Relaxed structures: RhGaS

A uniaxial stress strained RhGaS along [010]. Positive strain is tensile. Indices refer to the conventional cell of the ordered crystal (Pmn21). The atoms and the rest of the lattice relaxed, so that the only stress is the imposed one.

RhGaS (Pmn21), relaxed in rMS-RPBEl (VASP):
{"group": "Pmn2_1", "cell": {"a": 2.909, "b": 5.442, "c": 6.142}, "sites": [["Ga", "2a", 0, 0.0809, 0.9965], ["Rh", "2a", 0, 0.279, 0.3572], ["S", "2a", 0, 0.4249, 0.7368]]}

RhGaS (Pmn21), relaxed in HISS (our DFT code):
{"group": "Pmn2_1", "cell": {"a": 2.909, "b": 5.361, "c": 6.139}, "sites": [["Ga", "2a", 0, 0.0851, 0.9948], ["Rh", "2a", 0, 0.2765, 0.3545], ["S", "2a", 0, 0.429, 0.7413]]}

RhGaS (Pmn21), relaxed in AM05 (SIESTA):
{"group": "Pmn2_1", "cell": {"a": 2.872, "b": 5.449, "c": 6.09}, "sites": [["Ga", "2a", 0, 0.0796, 0.998], ["Rh", "2a", 0, 0.2811, 0.3585], ["S", "2a", 0, 0.4203, 0.734]]}

RhGaS (Pmn21), -2% uniaxial strain along [010], relaxed in HSE06 (our DFT code):
{"group": "Pmn2_1", "cell": {"a": 2.928, "b": 5.287, "c": 6.19}, "sites": [["Ga", "2a", 0, 0.0837, 0.9976], ["Rh", "2a", 0, 0.2782, 0.355], ["S", "2a", 0, 0.4255, 0.7379]]}

RhGaS (Pmn21), -2% uniaxial strain along [010], relaxed in PBEsol (our DFT code):
{"group": "Pmn2_1", "cell": {"a": 2.894, "b": 5.312, "c": 6.122}, "sites": [["Ga", "2a", 0, 0.0804, 0.9984], ["Rh", "2a", 0, 0.2809, 0.3578], ["S", "2a", 0, 0.4199, 0.7342]]}

RhGaS (Pmn21), -2% uniaxial strain along [010], relaxed in r2SCAN (our DFT code):
{"group": "Pmn2_1", "cell": {"a": 2.946, "b": 5.31, "c": 6.192}, "sites": [["Ga", "2a", 0, 0.0826, 0.9972], ["Rh", "2a", 0, 0.2768, 0.3554], ["S", "2a", 0, 0.4239, 0.7379]]}

RhGaS (Pmn21), -2% uniaxial strain along [010], relaxed in rMS-RPBEl (VASP):
{"group": "Pmn2_1", "cell": {"a": 2.93, "b": 5.332, "c": 6.182}, "sites": [["Ga", "2a", 0, 0.0818, 0.9978], ["Rh", "2a", 0, 0.2791, 0.3569], ["S", "2a", 0, 0.4233, 0.7358]]}

RhGaS (Pmn21), -2% uniaxial strain along [010], relaxed in HISS (our DFT code):
{"group": "Pmn2_1", "cell": {"a": 2.931, "b": 5.254, "c": 6.183}, "sites": [["Ga", "2a", 0, 0.0863, 0.9962], ["Rh", "2a", 0, 0.2767, 0.3543], ["S", "2a", 0, 0.4274, 0.74]]}

RhGaS (Pmn21), -2% uniaxial strain along [010], relaxed in AM05 (SIESTA):
{"group": "Pmn2_1", "cell": {"a": 2.891, "b": 5.34, "c": 6.137}, "sites": [["Ga", "2a", 0, 0.0811, 0.9994], ["Rh", "2a", 0, 0.2813, 0.3583], ["S", "2a", 0, 0.4185, 0.7328]]}

RhGaS (Pmn21), -1% uniaxial strain along [010], relaxed in HSE06 (our DFT code):
{"group": "Pmn2_1", "cell": {"a": 2.917, "b": 5.341, "c": 6.167}, "sites": [["Ga", "2a", 0, 0.0831, 0.9969], ["Rh", "2a", 0, 0.2781, 0.3551], ["S", "2a", 0, 0.4264, 0.7385]]}

RhGaS (Pmn21), -1% uniaxial strain along [010], relaxed in PBEsol (our DFT code):
{"group": "Pmn2_1", "cell": {"a": 2.883, "b": 5.366, "c": 6.099}, "sites": [["Ga", "2a", 0, 0.0796, 0.9977], ["Rh", "2a", 0, 0.2807, 0.358], ["S", "2a", 0, 0.4206, 0.7348]]}

RhGaS (Pmn21), -1% uniaxial strain along [010], relaxed in r2SCAN (our DFT code):
{"group": "Pmn2_1", "cell": {"a": 2.933, "b": 5.364, "c": 6.171}, "sites": [["Ga", "2a", 0, 0.0819, 0.9966], ["Rh", "2a", 0, 0.2767, 0.3555], ["S", "2a", 0, 0.4246, 0.7384]]}

RhGaS (Pmn21), -1% uniaxial strain along [010], relaxed in rMS-RPBEl (VASP):
{"group": "Pmn2_1", "cell": {"a": 2.919, "b": 5.386, "c": 6.16}, "sites": [["Ga", "2a", 0, 0.0808, 0.9972], ["Rh", "2a", 0, 0.2791, 0.3569], ["S", "2a", 0, 0.4239, 0.7364]]}

RhGaS (Pmn21), -1% uniaxial strain along [010], relaxed in HISS (our DFT code):
{"group": "Pmn2_1", "cell": {"a": 2.92, "b": 5.308, "c": 6.161}, "sites": [["Ga", "2a", 0, 0.0857, 0.9955], ["Rh", "2a", 0, 0.2766, 0.3544], ["S", "2a", 0, 0.4282, 0.7406]]}

RhGaS (Pmn21), -1% uniaxial strain along [010], relaxed in AM05 (SIESTA):
{"group": "Pmn2_1", "cell": {"a": 2.881, "b": 5.394, "c": 6.113}, "sites": [["Ga", "2a", 0, 0.0804, 0.9987], ["Rh", "2a", 0, 0.2812, 0.3584], ["S", "2a", 0, 0.4194, 0.7334]]}

RhGaS (Pmn21), +1% uniaxial strain along [010], relaxed in HSE06 (our DFT code):
{"group": "Pmn2_1", "cell": {"a": 2.896, "b": 5.449, "c": 6.125}, "sites": [["Ga", "2a", 0, 0.082, 0.9956], ["Rh", "2a", 0, 0.2778, 0.3553], ["S", "2a", 0, 0.4281, 0.7396]]}

RhGaS (Pmn21), +1% uniaxial strain along [010], relaxed in PBEsol (our DFT code):
{"group": "Pmn2_1", "cell": {"a": 2.864, "b": 5.475, "c": 6.055}, "sites": [["Ga", "2a", 0, 0.0782, 0.9965], ["Rh", "2a", 0, 0.2804, 0.3581], ["S", "2a", 0, 0.4223, 0.7359]]}

RhGaS (Pmn21), +1% uniaxial strain along [010], relaxed in r2SCAN (our DFT code):
{"group": "Pmn2_1", "cell": {"a": 2.912, "b": 5.473, "c": 6.127}, "sites": [["Ga", "2a", 0, 0.0803, 0.9956], ["Rh", "2a", 0, 0.2766, 0.3555], ["S", "2a", 0, 0.4259, 0.7394]]}

RhGaS (Pmn21), +1% uniaxial strain along [010], relaxed in rMS-RPBEl (VASP):
{"group": "Pmn2_1", "cell": {"a": 2.897, "b": 5.495, "c": 6.133}, "sites": [["Ga", "2a", 0, 0.08, 0.9976], ["Rh", "2a", 0, 0.279, 0.3564], ["S", "2a", 0, 0.425, 0.7365]]}

RhGaS (Pmn21), +1% uniaxial strain along [010], relaxed in HISS (our DFT code):
{"group": "Pmn2_1", "cell": {"a": 2.9, "b": 5.415, "c": 6.118}, "sites": [["Ga", "2a", 0, 0.0844, 0.9941], ["Rh", "2a", 0, 0.2764, 0.3545], ["S", "2a", 0, 0.4298, 0.7419]]}

RhGaS (Pmn21), +1% uniaxial strain along [010], relaxed in AM05 (SIESTA):
{"group": "Pmn2_1", "cell": {"a": 2.863, "b": 5.503, "c": 6.068}, "sites": [["Ga", "2a", 0, 0.0789, 0.9974], ["Rh", "2a", 0, 0.281, 0.3586], ["S", "2a", 0, 0.4211, 0.7345]]}

RhGaS (Pmn21), +2% uniaxial strain along [010], relaxed in HSE06 (our DFT code):
{"group": "Pmn2_1", "cell": {"a": 2.888, "b": 5.503, "c": 6.104}, "sites": [["Ga", "2a", 0, 0.0813, 0.9951], ["Rh", "2a", 0, 0.2777, 0.3554], ["S", "2a", 0, 0.429, 0.74]]}

RhGaS (Pmn21), +2% uniaxial strain along [010], relaxed in PBEsol (our DFT code):
{"group": "Pmn2_1", "cell": {"a": 2.854, "b": 5.529, "c": 6.034}, "sites": [["Ga", "2a", 0, 0.0774, 0.996], ["Rh", "2a", 0, 0.2804, 0.3581], ["S", "2a", 0, 0.4231, 0.7364]]}

RhGaS (Pmn21), +2% uniaxial strain along [010], relaxed in r2SCAN (our DFT code):
{"group": "Pmn2_1", "cell": {"a": 2.902, "b": 5.527, "c": 6.108}, "sites": [["Ga", "2a", 0, 0.0794, 0.9952], ["Rh", "2a", 0, 0.2766, 0.3555], ["S", "2a", 0, 0.4266, 0.7398]]}

RhGaS (Pmn21), +2% uniaxial strain along [010], relaxed in rMS-RPBEl (VASP):
{"group": "Pmn2_1", "cell": {"a": 2.887, "b": 5.549, "c": 6.114}, "sites": [["Ga", "2a", 0, 0.079, 0.9975], ["Rh", "2a", 0, 0.2787, 0.3562], ["S", "2a", 0, 0.4258, 0.7369]]}

RhGaS (Pmn21), +2% uniaxial strain along [010], relaxed in HISS (our DFT code):
{"group": "Pmn2_1", "cell": {"a": 2.89, "b": 5.468, "c": 6.098}, "sites": [["Ga", "2a", 0, 0.0838, 0.9936], ["Rh", "2a", 0, 0.2763, 0.3545], ["S", "2a", 0, 0.4307, 0.7424]]}

RhGaS (Pmn21), +2% uniaxial strain along [010], relaxed in AM05 (SIESTA):
{"group": "Pmn2_1", "cell": {"a": 2.855, "b": 5.558, "c": 6.047}, "sites": [["Ga", "2a", 0, 0.0781, 0.9968], ["Rh", "2a", 0, 0.2809, 0.3586], ["S", "2a", 0, 0.4219, 0.7351]]}

RhGaS (Pmn21), +2% uniaxial strain along [010], other dimensions held, relaxed in HSE06 (our DFT code):
{"group": "Pmn2_1", "cell": {"a": 2.907, "b": 5.503, "c": 6.145}, "sites": [["Ga", "2a", 0, 0.0815, 0.9954], ["Rh", "2a", 0, 0.2775, 0.3548], ["S", "2a", 0, 0.43, 0.7403]]}

RhGaS (Pmn21), +2% uniaxial strain along [010], other dimensions held, relaxed in PBEsol (our DFT code):
{"group": "Pmn2_1", "cell": {"a": 2.873, "b": 5.529, "c": 6.077}, "sites": [["Ga", "2a", 0, 0.0776, 0.9964], ["Rh", "2a", 0, 0.2804, 0.3578], ["S", "2a", 0, 0.4241, 0.7363]]}

RhGaS (Pmn21), +2% uniaxial strain along [010], other dimensions held, relaxed in r2SCAN (our DFT code):
{"group": "Pmn2_1", "cell": {"a": 2.922, "b": 5.527, "c": 6.15}, "sites": [["Ga", "2a", 0, 0.0801, 0.9953], ["Rh", "2a", 0, 0.2762, 0.3551], ["S", "2a", 0, 0.4279, 0.74]]}

RhGaS (Pmn21), +2% uniaxial strain along [010], other dimensions held, relaxed in rMS-RPBEl (VASP):
{"group": "Pmn2_1", "cell": {"a": 2.909, "b": 5.549, "c": 6.141}, "sites": [["Ga", "2a", 0, 0.0795, 0.9974], ["Rh", "2a", 0, 0.2787, 0.3561], ["S", "2a", 0, 0.4272, 0.737]]}

RhGaS (Pmn21), +2% uniaxial strain along [010], other dimensions held, relaxed in HISS (our DFT code):
{"group": "Pmn2_1", "cell": {"a": 2.909, "b": 5.468, "c": 6.14}, "sites": [["Ga", "2a", 0, 0.0845, 0.9937], ["Rh", "2a", 0, 0.2759, 0.354], ["S", "2a", 0, 0.4319, 0.7427]]}

RhGaS (Pmn21), +2% uniaxial strain along [010], other dimensions held, relaxed in AM05 (SIESTA):
{"group": "Pmn2_1", "cell": {"a": 2.872, "b": 5.558, "c": 6.09}, "sites": [["Ga", "2a", 0, 0.0784, 0.9973], ["Rh", "2a", 0, 0.281, 0.3583], ["S", "2a", 0, 0.4228, 0.7349]]}
